Relaxed structures: Mg2ScPd3

In Mg2ScPd3, every Pd atom was replaced by Ni, Cu or Pt. Each began in the structure of Mg2ScPd3, and the atoms and the lattice relaxed within its symmetry.

Mg2ScPd3 (P4/mmm), relaxed in SG4 (VASP):
{"group": "P4/mmm", "cell": {"a": 3.243, "c": 9.282}, "sites": [["Mg", "2g", 0, 0, 0.3385], ["Pd", "1d", 0.5, 0.5, 0.5], ["Pd", "2h", 0.5, 0.5, 0.1694], ["Sc", "1a", 0, 0, 0]]}

Mg2ScPd3 (P4/mmm), relaxed in vdW-DF-cx (VASP):
{"group": "P4/mmm", "cell": {"a": 3.236, "c": 9.359}, "sites": [["Mg", "2g", 0, 0, 0.3384], ["Pd", "1d", 0.5, 0.5, 0.5], ["Pd", "2h", 0.5, 0.5, 0.1689], ["Sc", "1a", 0, 0, 0]]}

Mg2ScPd3 (P4/mmm), relaxed in HSE12 (our DFT code):
{"group": "P4/mmm", "cell": {"a": 3.305, "c": 9.111}, "sites": [["Mg", "2g", 0, 0, 0.3393], ["Pd", "1d", 0.5, 0.5, 0.5], ["Pd", "2h", 0.5, 0.5, 0.1699], ["Sc", "1a", 0, 0, 0]]}

Mg2ScNi3 (P4/mmm), relaxed in PBEsol (our DFT code):
{"group": "P4/mmm", "cell": {"a": 3.1, "c": 8.884}, "sites": [["Mg", "2g", 0, 0, 0.3374], ["Ni", "1d", 0.5, 0.5, 0.5], ["Ni", "2h", 0.5, 0.5, 0.1669], ["Sc", "1a", 0, 0, 0]]}

Mg2ScNi3 (P4/mmm), relaxed in SG4 (VASP):
{"group": "P4/mmm", "cell": {"a": 3.106, "c": 8.906}, "sites": [["Mg", "2g", 0, 0, 0.3375], ["Ni", "1d", 0.5, 0.5, 0.5], ["Ni", "2h", 0.5, 0.5, 0.1677], ["Sc", "1a", 0, 0, 0]]}

Mg2ScNi3 (P4/mmm), relaxed in vdW-DF-cx (VASP):
{"group": "P4/mmm", "cell": {"a": 3.107, "c": 8.931}, "sites": [["Mg", "2g", 0, 0, 0.3373], ["Ni", "1d", 0.5, 0.5, 0.5], ["Ni", "2h", 0.5, 0.5, 0.1668], ["Sc", "1a", 0, 0, 0]]}

Mg2ScNi3 (P4/mmm), relaxed in HSE12 (our DFT code):
{"group": "P4/mmm", "cell": {"a": 3.144, "c": 8.749}, "sites": [["Mg", "2g", 0, 0, 0.3391], ["Ni", "1d", 0.5, 0.5, 0.5], ["Ni", "2h", 0.5, 0.5, 0.169], ["Sc", "1a", 0, 0, 0]]}

Mg2ScNi3 (P4/mmm), relaxed in HSE06 (our DFT code):
{"group": "P4/mmm", "cell": {"a": 3.148, "c": 8.77}, "sites": [["Mg", "2g", 0, 0, 0.3389], ["Ni", "1d", 0.5, 0.5, 0.5], ["Ni", "2h", 0.5, 0.5, 0.1688], ["Sc", "1a", 0, 0, 0]]}

Mg2ScCu3 (P4/mmm), relaxed in PBEsol (our DFT code):
{"group": "P4/mmm", "cell": {"a": 3.14, "c": 9.517}, "sites": [["Cu", "1d", 0.5, 0.5, 0.5], ["Cu", "2h", 0.5, 0.5, 0.1702], ["Mg", "2g", 0, 0, 0.3356], ["Sc", "1a", 0, 0, 0]]}

Mg2ScCu3 (P4/mmm), relaxed in SG4 (VASP):
{"group": "P4/mmm", "cell": {"a": 3.148, "c": 9.532}, "sites": [["Cu", "1d", 0.5, 0.5, 0.5], ["Cu", "2h", 0.5, 0.5, 0.1713], ["Mg", "2g", 0, 0, 0.3359], ["Sc", "1a", 0, 0, 0]]}

Mg2ScCu3 (P4/mmm), relaxed in vdW-DF-cx (VASP):
{"group": "P4/mmm", "cell": {"a": 3.152, "c": 9.555}, "sites": [["Cu", "1d", 0.5, 0.5, 0.5], ["Cu", "2h", 0.5, 0.5, 0.1701], ["Mg", "2g", 0, 0, 0.3354], ["Sc", "1a", 0, 0, 0]]}

Mg2ScCu3 (P4/mmm), relaxed in HSE12 (our DFT code):
{"group": "P4/mmm", "cell": {"a": 3.252, "c": 9.349}, "sites": [["Cu", "1d", 0.5, 0.5, 0.5], ["Cu", "2h", 0.5, 0.5, 0.1687], ["Mg", "2g", 0, 0, 0.3347], ["Sc", "1a", 0, 0, 0]]}

Mg2ScCu3 (P4/mmm), relaxed in HSE06 (our DFT code):
{"group": "P4/mmm", "cell": {"a": 3.245, "c": 9.371}, "sites": [["Cu", "1d", 0.5, 0.5, 0.5], ["Cu", "2h", 0.5, 0.5, 0.1693], ["Mg", "2g", 0, 0, 0.335], ["Sc", "1a", 0, 0, 0]]}

Mg2ScPt3 (P4/mmm), relaxed in PBEsol (our DFT code):
{"group": "P4/mmm", "cell": {"a": 3.296, "c": 8.866}, "sites": [["Mg", "2g", 0, 0, 0.339], ["Pt", "1d", 0.5, 0.5, 0.5], ["Pt", "2h", 0.5, 0.5, 0.1688], ["Sc", "1a", 0, 0, 0]]}

Mg2ScPt3 (P4/mmm), relaxed in SG4 (VASP):
{"group": "P4/mmm", "cell": {"a": 3.293, "c": 8.869}, "sites": [["Mg", "2g", 0, 0, 0.3391], ["Pt", "1d", 0.5, 0.5, 0.5], ["Pt", "2h", 0.5, 0.5, 0.1694], ["Sc", "1a", 0, 0, 0]]}

Mg2ScPt3 (P4/mmm), relaxed in vdW-DF-cx (VASP):
{"group": "P4/mmm", "cell": {"a": 3.301, "c": 8.901}, "sites": [["Mg", "2g", 0, 0, 0.3388], ["Pt", "1d", 0.5, 0.5, 0.5], ["Pt", "2h", 0.5, 0.5, 0.1689], ["Sc", "1a", 0, 0, 0]]}

Mg2ScPt3 (P4/mmm), relaxed in HSE12 (our DFT code):
{"group": "P4/mmm", "cell": {"a": 3.305, "c": 8.935}, "sites": [["Mg", "2g", 0, 0, 0.3404], ["Pt", "1d", 0.5, 0.5, 0.5], ["Pt", "2h", 0.5, 0.5, 0.1704], ["Sc", "1a", 0, 0, 0]]}

Mg2ScPt3 (P4/mmm), relaxed in HSE06 (our DFT code):
{"group": "P4/mmm", "cell": {"a": 3.306, "c": 8.949}, "sites": [["Mg", "2g", 0, 0, 0.3403], ["Pt", "1d", 0.5, 0.5, 0.5], ["Pt", "2h", 0.5, 0.5, 0.1703], ["Sc", "1a", 0, 0, 0]]}

Mg2ScCu3 (P4/mmm), held on the lattice of Mg2ScPd3, relaxed in r2SCAN (our DFT code):
{"group": "P4/mmm", "cell": {"a": 3.251, "c": 9.373}, "sites": [["Cu", "1d", 0.5, 0.5, 0.5], ["Cu", "2h", 0.5, 0.5, 0.1663], ["Mg", "2g", 0, 0, 0.3351], ["Sc", "1a", 0, 0, 0]]}

Mg2ScCu3 (P4/mmm), held on the lattice of Mg2ScPd3, relaxed in PBEsol (our DFT code):
{"group": "P4/mmm", "cell": {"a": 3.236, "c": 9.299}, "sites": [["Cu", "1d", 0.5, 0.5, 0.5], ["Cu", "2h", 0.5, 0.5, 0.1641], ["Mg", "2g", 0, 0, 0.3344], ["Sc", "1a", 0, 0, 0]]}

Mg2ScCu3 (P4/mmm), held on the lattice of Mg2ScPd3, relaxed in SG4 (VASP):
{"group": "P4/mmm", "cell": {"a": 3.243, "c": 9.28}, "sites": [["Cu", "1d", 0.5, 0.5, 0.5], ["Cu", "2h", 0.5, 0.5, 0.1659], ["Mg", "2g", 0, 0, 0.3348], ["Sc", "1a", 0, 0, 0]]}

Mg2ScCu3 (P4/mmm), held on the lattice of Mg2ScPd3, relaxed in vdW-DF-cx (VASP):
{"group": "P4/mmm", "cell": {"a": 3.237, "c": 9.357}, "sites": [["Cu", "1d", 0.5, 0.5, 0.5], ["Cu", "2h", 0.5, 0.5, 0.1646], ["Mg", "2g", 0, 0, 0.3343], ["Sc", "1a", 0, 0, 0]]}

Mg2ScCu3 (P4/mmm), held on the lattice of Mg2ScPd3, relaxed in HSE12 (our DFT code):
{"group": "P4/mmm", "cell": {"a": 3.305, "c": 9.111}, "sites": [["Cu", "1d", 0.5, 0.5, 0.5], ["Cu", "2h", 0.5, 0.5, 0.1668], ["Mg", "2g", 0, 0, 0.335], ["Sc", "1a", 0, 0, 0]]}

Mg2ScCu3 (P4/mmm), held on the lattice of Mg2ScPd3, relaxed in HSE06 (our DFT code):
{"group": "P4/mmm", "cell": {"a": 3.306, "c": 9.121}, "sites": [["Cu", "1d", 0.5, 0.5, 0.5], ["Cu", "2h", 0.5, 0.5, 0.167], ["Mg", "2g", 0, 0, 0.3351], ["Sc", "1a", 0, 0, 0]]}
